InAuCuSb (P3m1)

The starting structure is that of SnCu (P6_3/mmc), with Sn replaced by equal parts of In and Sb and half of the Cu replaced by Au in one ordered arrangement.

How was it computed?
The geometry is from PBE (GPAW, 550 eV cutoff) under symmetry constraints. Values from the machine-learned potential PET-OMat-S follow a separate relaxation.

Computing times, on virtual CPUs of a shared server
Method | k-points | One run
PBE (GPAW) | 10×10×7 | 2.5 min on 2 CPUs
PET-OMat-S | n/a | under 1 s on 1 CPU
One run is the wall time to compute the 4-atom cell from scratch, at fixed geometry with those k-points, plus any analysis of its bands, orbitals and charges, which differs between methods.

The density of states is a broadened average over interpolated bands, and can be 20% or more from the value at the Fermi level itself. The Fermi velocity is from interpolated bands, which at times puts it 10 to 20% too low.

Where are the atoms?
The crystal is trigonal (P3m1). Its primitive cell in POSCAR format:
InAuCuSb
1.0
4.2958 0 0
-2.1479 3.7203 0
0 0 5.3553
Cu In Sb Au
1 1 1 1
Direct
0 0 0.4954
0.6667 0.3333 0.731
0.3333 0.6667 0.2788
0 0 0.9948

What does the calculation predict?
Property | Method and value
Formation energy (eV/atom) | PBE gives −0.116, PET-OMat-S gives −0.101
Volume per atom (Å³) | PBE gives 21.40, PET-OMat-S gives 21.24
Bulk modulus (GPa) | PET-OMat-S gives 79
Density of states at E_F (states/eV per atom) | PBE gives 0.33
Mean Fermi velocity (10⁵ m/s) | PBE gives 9.5

It has no band gap in PBE.

What is known of its stability?
At 0 K, PET-OMat-S finds no imaginary vibration in a supercell of 32 atoms.